Relaxed structures: Cd2HgF6

In Cd2HgF6, one Cd atom in 8 was replaced by Cu or In. All runs used one cell of 36 atoms, in which the atoms and the lattice relaxed.

Cd2HgF6 (P-3m1), relaxed in r2SCAN (VASP):
{"group": "P-3m1", "cell": {"a": 3.857, "c": 9.464}, "sites": [["Cd", "2d", "1/3", "2/3", 0.3371], ["F", "2c", 0, 0, 0.2574], ["F", "2d", "1/3", "2/3", 0.0903], ["F", "2d", "1/3", "2/3", 0.5824], ["Hg", "1a", 0, 0, 0]]}

Cd2HgF6 (P-3m1), relaxed in PBEsol (GPAW):
{"group": "P-3m1", "cell": {"a": 3.841, "c": 9.424}, "sites": [["Cd", "2d", "1/3", "2/3", 0.6626], ["F", "2c", 0, 0, 0.2578], ["F", "2d", "1/3", "2/3", 0.4176], ["F", "2d", "1/3", "2/3", 0.909], ["Hg", "1a", 0, 0, 0]]}

Cu substituting for Cd in Cd2HgF6 (P-3m1), 1 in 8, spin-polarized, relaxed in r2SCAN (VASP):
{"group": "P3m1", "cell": {"a": 7.789, "c": 9.234}, "sites": [["Cd", "1b", "1/3", "2/3", 0.3399], ["Cd", "3d", 0.0003, 0.5001, 0.6617], ["Cd", "3d", 0.3322, 0.1661, 0.3409], ["Cu", "1a", 0, 0, 0.6816], ["F", "1a", 0, 0, 0.4759], ["F", "1a", 0, 0, 0.8913], ["F", "1b", "1/3", "2/3", 0.1006], ["F", "1b", "1/3", "2/3", 0.5927], ["F", "1c", "2/3", "1/3", 0.2554], ["F", "1c", "2/3", "1/3", 0.7672], ["F", "3d", 0.0115, 0.5058, 0.406], ["F", "3d", 0.0205, 0.5102, 0.9081], ["F", "3d", 0.1526, 0.3051, 0.2599], ["F", "3d", 0.1548, 0.3096, 0.7273], ["F", "3d", 0.3305, 0.1653, 0.083], ["F", "3d", 0.3733, 0.1867, 0.5795], ["Hg", "1c", "2/3", "1/3", 0.005], ["Hg", "3d", 0.1662, 0.3324, 0.9972]]}

Cu substituting for Cd in Cd2HgF6 (P-3m1), 1 in 8, spin-polarized, relaxed in PBEsol (GPAW):
{"group": "P3m1", "cell": {"a": 7.773, "c": 9.189}, "sites": [["Cd", "1b", "1/3", "2/3", 0.3416], ["Cd", "3d", 0, 0.5, 0.6613], ["Cd", "3d", 0.3323, 0.1661, 0.3406], ["Cu", "1a", 0, 0, 0.6833], ["F", "1a", 0, 0, 0.4766], ["F", "1a", 0, 0, 0.8939], ["F", "1b", "1/3", "2/3", 0.1034], ["F", "1b", "1/3", "2/3", 0.5941], ["F", "1c", "2/3", "1/3", 0.2569], ["F", "1c", "2/3", "1/3", 0.768], ["F", "3d", 0.0137, 0.5069, 0.4052], ["F", "3d", 0.0224, 0.5112, 0.907], ["F", "3d", 0.1504, 0.3007, 0.2598], ["F", "3d", 0.1548, 0.3096, 0.727], ["F", "3d", 0.332, 0.166, 0.0823], ["F", "3d", 0.3776, 0.1888, 0.5777], ["Hg", "1c", "2/3", "1/3", 0.0057], ["Hg", "3d", 0.1665, 0.3331, 0.9978]]}

In substituting for Cd in Cd2HgF6 (P-3m1), 1 in 8, relaxed in r2SCAN (VASP):
{"group": "P3m1", "cell": {"a": 7.699, "c": 9.555}, "sites": [["Cd", "1b", "1/3", "2/3", 0.3411], ["Cd", "3d", 0, 0.5, 0.6627], ["Cd", "3d", 0.3355, 0.1678, 0.336], ["F", "1a", 0, 0, 0.4327], ["F", "1a", 0, 0, 0.8918], ["F", "1b", "1/3", "2/3", 0.099], ["F", "1b", "1/3", "2/3", 0.5879], ["F", "1c", "2/3", "1/3", 0.2601], ["F", "1c", "2/3", "1/3", 0.7297], ["F", "3d", 0.0055, 0.5028, 0.9017], ["F", "3d", 0.1575, 0.315, 0.7317], ["F", "3d", 0.1649, 0.3297, 0.2675], ["F", "3d", 0.3184, 0.1592, 0.5831], ["F", "3d", 0.3314, 0.1657, 0.0907], ["F", "3d", 0.5015, 0.003, 0.4236], ["Hg", "1c", "2/3", "1/3", 0.9965], ["Hg", "3d", 0.1673, 0.3345, 0.003], ["In", "1a", 0, 0, 0.6612]]}

In substituting for Cd in Cd2HgF6 (P-3m1), 1 in 8, relaxed in PBEsol (GPAW):
{"group": "P3m1", "cell": {"a": 7.67, "c": 9.514}, "sites": [["Cd", "1b", "1/3", "2/3", 0.3412], ["Cd", "3d", 0, 0.5, 0.6624], ["Cd", "3d", 0.3357, 0.1678, 0.3361], ["F", "1a", 0, 0, 0.4319], ["F", "1a", 0, 0, 0.8926], ["F", "1b", "1/3", "2/3", 0.0987], ["F", "1b", "1/3", "2/3", 0.5876], ["F", "1c", "2/3", "1/3", 0.2594], ["F", "1c", "2/3", "1/3", 0.7293], ["F", "3d", 0.0048, 0.5024, 0.9018], ["F", "3d", 0.1579, 0.3159, 0.7324], ["F", "3d", 0.165, 0.3299, 0.2674], ["F", "3d", 0.3187, 0.1594, 0.5832], ["F", "3d", 0.3315, 0.1657, 0.091], ["F", "3d", 0.5016, 0.0032, 0.4234], ["Hg", "1c", "2/3", "1/3", 0.9963], ["Hg", "3d", 0.1673, 0.3345, 0.003], ["In", "1a", 0, 0, 0.6611]]}
